Relaxed structures: FePd3

Films of FePd3 with (111) faces were cut to different thicknesses. Each has the bulk's composition, and bare surfaces. The in-plane lattice was held at the bulk's, and all atoms relaxed.

The (111) surface of FePd3 (Pm-3m), 4.5 Å film, spin-polarized, relaxed in PBE (VASP):
8
Lattice="5.4986 0 0 -2.7493 4.7619 0 0 0 15.2448" pbc="T T F"
Pd 0 1.6 6.482
Pd -1.363 3.962 6.482
Pd 1.363 3.962 6.482
Fe 2.749 1.587 6.717
Fe 0 3.175 8.528
Pd 1.386 0.8 8.762
Pd 4.113 0.8 8.762
Pd 2.749 3.162 8.762

The (111) surface of FePd3 (Pm-3m), 6.7 Å film, spin-polarized, relaxed in PBE (VASP):
12
Lattice="5.4986 0 0 -2.7493 4.7619 0 0 0 17.4896" pbc="T T F"
Pd 0 1.611 6.505
Pd -1.354 3.956 6.505
Pd 1.354 3.956 6.505
Fe 2.749 1.587 6.63
Pd 1.375 0.794 8.745
Pd 4.124 0.794 8.745
Fe 0 3.175 8.745
Pd 2.749 3.175 8.745
Fe 0 0 10.86
Pd -1.354 2.393 10.985
Pd 1.354 2.393 10.985
Pd 0 4.738 10.985

The (111) surface of FePd3 (Pm-3m), 9.0 Å film, spin-polarized, relaxed in PBE (VASP):
16
Lattice="5.4986 0 0 -2.7493 4.7619 0 0 0 19.7344" pbc="T T F"
Pd 0 1.605 6.487
Pd -1.359 3.959 6.487
Pd 1.359 3.959 6.487
Fe 2.749 1.587 6.669
Fe 0 3.175 8.626
Pd 1.367 0.789 8.753
Pd 4.131 0.789 8.753
Pd 2.749 3.183 8.753
Pd -1.367 2.385 10.982
Pd 1.367 2.385 10.982
Pd 0 4.754 10.982
Fe 0 0 11.109
Fe 2.749 1.587 13.066
Pd 0 1.569 13.247
Pd -1.39 3.977 13.247
Pd 1.39 3.977 13.247
